Relaxed structures: YCuP

Films of YCuP with (110) faces were cut to different thicknesses. Each has the bulk's composition, and bare surfaces. Indices refer to the conventional cell of the ordered crystal (I41md). The in-plane lattice was held at the bulk's, and all atoms relaxed.

YCuP (I41md), relaxed in PBEsol:
{"group": "I4_1md", "cell": {"a": 3.883, "c": 13.558}, "sites": [["Cu", "4a", 0, 0, 0.5825], ["P", "4a", 0, 0, 0.4168], ["Y", "4a", 0, 0, 0]]}

YCuP (I41md), relaxed in r2SCAN+SOC:
{"group": "I4_1md", "cell": {"a": 3.924, "c": 13.652}, "sites": [["Cu", "4a", 0, 0, 0.5824], ["P", "4a", 0, 0, 0.4168], ["Y", "4a", 0, 0, 0.0002]]}

The (110) surface of YCuP (I41md), 4.1 Å film, relaxed in r2SCAN:
9
Lattice="7.3686 -0.0089 0 -2.0836 5.1436 0 0 0 15.746" pbc="T T F"
P 1.047 0.503 6.52
Y -1.016 2.505 6.617
Cu 4.315 4.571 6.675
P 4.715 0.413 7.873
Y 2.605 2.552 7.873
Cu 0.546 4.712 7.873
Y -0.027 0.066 9.129
Cu 5.238 2.293 9.071
P 0.06 2.939 9.226

The (110) surface of YCuP (I41md), 4.1 Å film, relaxed in PBEsol:
9
Lattice="7.3138 0 0 -2.062 5.0902 0 0 0 15.746" pbc="T T F"
P 1.035 0.493 6.53
Y -0.975 2.469 6.608
Cu 4.295 4.51 6.717
P 4.68 0.415 7.873
Y 2.56 2.518 7.873
Cu 0.547 4.666 7.873
Cu 5.192 2.295 9.029
Y -0.013 0.094 9.138
P 0.055 2.911 9.216

The (110) surface of YCuP (I41md), 4.1 Å film, relaxed in r2SCAN+SOC:
9
Lattice="7.3685 -0.0089 0 -2.0836 5.1435 0 0 0 15.746" pbc="T T F"
P 1.047 0.503 6.52
Y 6.353 2.496 6.617
Cu 4.315 4.571 6.675
P 4.714 0.413 7.873
Y 2.605 2.552 7.873
Cu 0.546 4.712 7.873
Y 7.341 0.057 9.129
Cu 5.238 2.293 9.071
P 0.06 2.939 9.226

The (110) surface of YCuP (I41md), 5.5 Å film, relaxed in r2SCAN:
12
Lattice="7.3686 -0.0089 0 -2.0836 5.1436 0 0 0 17.119" pbc="T T F"
P 1 0.537 6.443
Y -0.991 2.526 6.681
Cu 4.353 4.582 6.762
P 4.721 0.459 7.849
Y 2.599 2.535 7.826
Cu 0.506 4.776 7.778
Cu 5.232 2.2 9.341
P -0.005 3.035 9.27
Y 5.242 5.102 9.293
Cu 1.71 2.014 10.357
Y 1.652 5.094 10.438
P 3.642 3.105 10.676

The (110) surface of YCuP (I41md), 5.5 Å film, relaxed in PBEsol:
12
Lattice="7.3138 0 0 -2.062 5.0902 0 0 0 17.119" pbc="T T F"
P 0.996 0.527 6.463
Y -0.966 2.503 6.7
Cu 4.326 4.549 6.771
P 4.684 0.454 7.845
Y 2.572 2.516 7.827
Cu 0.503 4.73 7.807
Cu 5.191 2.185 9.312
P -0.004 2.999 9.274
Y 5.198 5.061 9.292
Cu 1.7 2.004 10.348
Y 1.66 5.048 10.419
P 3.622 3.072 10.656

The (110) surface of YCuP (I41md), 5.5 Å film, relaxed in r2SCAN+SOC:
12
Lattice="7.3685 -0.0089 0 -2.0836 5.1435 0 0 0 17.119" pbc="T T F"
P 1 0.537 6.443
Y -0.991 2.527 6.682
Cu 4.353 4.582 6.762
P 4.721 0.458 7.849
Y 2.599 2.535 7.824
Cu 0.506 4.776 7.778
Cu 5.232 2.2 9.341
P -0.005 3.035 9.27
Y 5.241 5.102 9.295
Cu 1.71 2.015 10.357
Y 1.652 5.094 10.437
P 3.643 3.104 10.676

The (110) surface of YCuP (I41md), 6.9 Å film, relaxed in r2SCAN:
15
Lattice="7.3686 -0.0089 0 -2.0836 5.1436 0 0 0 18.492" pbc="T T F"
P 1.03 0.45 6.44
Y -0.963 2.502 6.611
Cu 4.338 4.567 6.735
P 4.715 0.432 7.788
Cu 0.527 4.747 7.85
Y 2.63 2.501 7.886
Y 0.011 0.005 9.246
Cu 5.26 2.131 9.246
P 0.021 3.002 9.246
Y 3.629 0.034 10.606
Cu 1.599 2.101 10.642
P 3.686 2.971 10.704
Cu 4.21 4.884 11.757
Y -1.034 2.677 11.881
P 1.053 0.394 12.052

The (110) surface of YCuP (I41md), 6.9 Å film, relaxed in PBEsol:
15
Lattice="7.3138 0 0 -2.062 5.0902 0 0 0 18.492" pbc="T T F"
P 1.025 0.455 6.469
Y -0.941 2.471 6.635
Cu 4.313 4.521 6.75
P 4.681 0.43 7.804
Y 2.603 2.483 7.913
Cu 0.532 4.694 7.851
Y 0.01 0.004 9.246
Cu 5.22 2.115 9.246
P 0.021 2.971 9.246
Y 3.597 0.028 10.579
Cu 1.587 2.089 10.641
P 3.661 2.949 10.688
Cu 4.181 4.846 11.742
Y -1.018 2.661 11.857
P 1.053 0.387 12.023

The (110) surface of YCuP (I41md), 6.9 Å film, relaxed in r2SCAN+SOC:
15
Lattice="7.3685 -0.0089 0 -2.0836 5.1435 0 0 0 18.492" pbc="T T F"
P 1.03 0.451 6.443
Y -0.963 2.503 6.61
Cu 4.338 4.568 6.735
P 4.715 0.432 7.789
Y 2.629 2.501 7.887
Cu 0.527 4.748 7.85
Y 0.011 0.004 9.246
Cu 5.26 2.131 9.246
P 0.021 3.002 9.246
Y 3.629 0.034 10.605
Cu 1.599 2.101 10.642
P 3.686 2.971 10.703
Cu 4.21 4.882 11.757
Y -1.033 2.676 11.882
P 1.053 0.393 12.049
